Relaxed structures: Co7NiB8

One point defect at a time was put into Co7NiB8: Co-on-B antisite (site 2 of 8); B vacancy (site 4 of 8); Co vacancy (site 6 of 7). The perfect cell has 32 atoms. Its lattice was held, and the atoms relaxed.

Co7NiB8 (Pm), relaxed in PBEsol:
{"group": "Pm", "cell": {"a": 5.176, "b": 3.02, "c": 7.741, "beta": 90.34}, "sites": [["B", "1a", 0.0308, 0, 0.3161], ["B", "1a", 0.0322, 0, 0.8098], ["B", "1a", 0.5301, 0, 0.4375], ["B", "1a", 0.5381, 0, 0.9354], ["B", "1b", 0.4656, 0.5, 0.5632], ["B", "1b", 0.4751, 0.5, 0.062], ["B", "1b", 0.9616, 0.5, 0.1902], ["B", "1b", 0.9678, 0.5, 0.6868], ["Co", "1a", 0.1773, 0, 0.5626], ["Co", "1a", 0.6775, 0, 0.1877], ["Co", "1a", 0.6778, 0, 0.6866], ["Co", "1b", 0.321, 0.5, 0.3105], ["Co", "1b", 0.323, 0.5, 0.8143], ["Co", "1b", 0.8186, 0.5, 0.4373], ["Co", "1b", 0.8258, 0.5, 0.9379], ["Ni", "1a", 0.1776, 0, 0.062]]}

A neutral Co-on-B antisite (site 2 of 8) in Co7NiB8 (Pm), 32-atom cell, spin-polarized, relaxed in PBEsol:
32
Lattice="5.1763 3.0202 -0.0151 -5.1763 3.0202 0.0151 -0.0228 -3.0202 7.7412" pbc="T T T"
B -2.754 1.51 0.486
Ni -4.363 2.895 0.47
Ni 0.813 3.146 0.455
Co 2.427 1.51 0.595
B -0.04 1.51 1.422
Co -1.582 2.849 1.512
Co 3.595 3.192 1.497
B -0.35 4.53 1.452
Co -3.555 1.51 2.413
B 0.183 -0.003 2.462
B 0.183 3.023 2.462
Co 1.622 1.51 2.583
Co 4.168 1.51 3.346
Co -0.886 1.51 3.437
B -2.421 2.986 3.408
B 2.755 3.054 3.393
Co 0.908 -0.04 4.354
B -2.758 1.51 4.363
B 2.397 1.51 4.399
Co 0.908 3.06 4.354
B -0.217 -1.51 5.295
Co -1.688 -0.008 5.314
Co 3.489 0.008 5.299
B -0.142 1.51 5.276
B 0.149 -0.004 6.239
Co -3.582 1.51 6.239
B 0.149 3.024 6.239
Co 1.666 1.51 6.283
Co -0.859 1.51 7.149
Co -0.928 -1.51 7.224
B -2.416 -0.019 7.228
B 2.761 0.019 7.213

A neutral B vacancy (site 4 of 8) in Co7NiB8 (Pm), 32-atom cell, relaxed in PBEsol:
31
Lattice="5.1763 3.0202 -0.0151 -5.1763 3.0202 0.0151 -0.0228 -3.0202 7.7412" pbc="T T T"
B -2.73 1.511 0.501
B 2.447 1.509 0.486
Ni -4.3 3.02 0.525
Ni 0.902 3.02 0.473
Co -1.692 3.02 1.444
Co 3.596 3.02 1.433
B -0.185 1.488 1.495
B -0.185 4.553 1.495
Co -3.504 1.469 2.418
Co 1.673 1.551 2.403
B 0.147 3.02 2.453
B 2.786 3.02 3.344
Co -0.963 1.517 3.369
Co 4.213 1.503 3.354
B -2.477 3.02 3.369
B 2.389 1.504 4.344
Co 0.9 0 4.379
B -2.788 1.516 4.359
Co 0.921 3.02 4.356
B -0.184 -1.511 5.307
Co -1.673 0 5.301
Co 3.477 0 5.308
B -0.184 1.511 5.307
B 0.154 0 6.266
Co -3.52 1.508 6.322
Co 1.656 1.512 6.306
B 0.143 3.02 6.272
Co -0.933 -1.499 7.255
B -2.446 0 7.257
B 2.773 0 7.257
Co -0.933 1.499 7.255

A neutral Co vacancy (site 6 of 7) in Co7NiB8 (Pm), 32-atom cell, relaxed in PBEsol:
31
Lattice="5.1763 3.0202 -0.0151 -5.1763 3.0202 0.0151 -0.0228 -3.0202 7.7412" pbc="T T T"
B -2.612 1.51 0.465
B 2.431 1.51 0.468
Ni 0.863 2.975 0.463
Ni -4.313 3.066 0.478
Co -1.657 3.013 1.438
Co 3.519 3.027 1.423
B -0.24 1.51 1.49
B -0.185 4.53 1.453
B 0.156 0 2.438
Co -3.508 1.51 2.399
Co 1.641 1.51 2.392
B 0.156 3.021 2.438
Co -0.951 1.51 3.396
Co 4.245 1.51 3.373
B -2.432 3.026 3.392
B 2.745 3.015 3.377
Co 0.921 0.003 4.355
B -2.782 1.51 4.362
B 2.407 1.51 4.351
Co 0.921 3.018 4.355
Co 3.503 0.025 5.335
B -0.184 1.51 5.319
B -0.208 -1.51 5.353
Co -1.673 -0.025 5.35
B 0.14 -0.005 6.267
Co -3.568 1.51 6.31
Co 1.68 1.51 6.334
B 0.14 3.026 6.267
B 2.757 0.003 7.242
B -2.419 -0.003 7.257
Co -0.935 1.51 7.252
